Crystal record: Ti6InGaN2 (P4/mmm)

Ti6InGaN2 was modelled from Ti3InN (Pm-3m) by making a 1 + 1 superlattice of In and Tl (001) planes, then replacing Tl by Ga.

The geometry is from r2SCAN (VASP, 520 eV cutoff) under symmetry constraints. Values from PBEsol (VASP), the machine-learned potential PET-OMAD-S and vdW-DF2 (VASP) follow a separate relaxation.

Computing times, on virtual CPUs of a shared Intel Xeon server
Method | k-points | One run
r2SCAN (VASP) | 8×8×4 | 5.4 min on 2 CPUs
PBEsol (VASP) | 8×8×4 | 2.5 min on 2 CPUs
vdW-DF2 (VASP) | 8×8×4 | 3.6 min on 2 CPUs
TPSS (VASP) | 8×8×4 | 7 min on 2 CPUs
HSE06 (VASP) | 4×4×2 | 8.6 min on 16 CPUs
N12-SX (VASP) | 4×4×2 | 10 min on 16 CPUs
PET-OMAD-S | n/a | under 1 s on 1 CPU
One run is the wall time to compute the 10-atom cell from scratch, at fixed geometry with those k-points, plus any analysis of its bands, orbitals and charges, which differs between methods.

Optical values are for the mean permittivity over polarisations, from direct transitions, broadened by 0.1 eV or more, and lack excitons, local fields and phonons. They have a k-mesh of their own (12×12×6), which can leave them a few per cent off. Free electrons have Gaussian fillings of 0.2 eV here, and an assumed damping of 0.1 eV. In tests on known metals, the reflectance of orange or red light was typically 5 points off, but up to 30 in coloured ones such as copper and gold. In tests on known crystals, the index and extinction at 193 nm were typically 0.1 off, and at times 0.6. vdW-DF2 is the second nonlocal van der Waals functional, made for molecules. The density of states is a broadened average over interpolated bands, and can be 20% or more from the value at the Fermi level itself. A review of the runs doubts the density of states, as the average over energy may be far from the value at the Fermi level itself, and can even change the other way.

Property | r2SCAN | PBEsol | PET-OMAD-S | vdW-DF2
Formation energy (eV/atom) | −1.042 | −1.056 | −1.058 | −0.809
Volume per atom (Å³) | 14.21 | 13.85 | 13.84 | 15.12
Reflectance at 589 nm (%) | 53.4 | 55.2 | n/a | 58.6
Refractive index at 589 nm | 4.15 | 4.35 | n/a | 3.68
Extinction coefficient at 193 nm | 2.49 | 2.50 | n/a | 2.12
Bulk modulus (GPa) | n/a | n/a | 151 | n/a
Density of states at E_F (states/eV per atom) | 0.93 | 0.96 | n/a | 1.08

It has no band gap in r2SCAN, and the states at the Fermi level are mainly Ti d.

At 0 K, PET-OMAD-S finds no imaginary vibration in a supercell of 40 atoms.

data_Ti6InGaN2
_symmetry_space_group_name_H-M 'P4/mmm'
_symmetry_Int_Tables_number 123
_cell_length_a 4.179
_cell_length_b 4.179
_cell_length_c 8.139
_cell_angle_alpha 90
_cell_angle_beta 90
_cell_angle_gamma 90
loop_
_atom_site_label
_atom_site_fract_x
_atom_site_fract_y
_atom_site_fract_z
N1 0.5 0.5 0.2521
Ti1 0 0.5 0.2308
Ti2 0.5 0.5 0
Ti3 0.5 0.5 0.5
Ga1 0 0 0
In1 0 0 0.5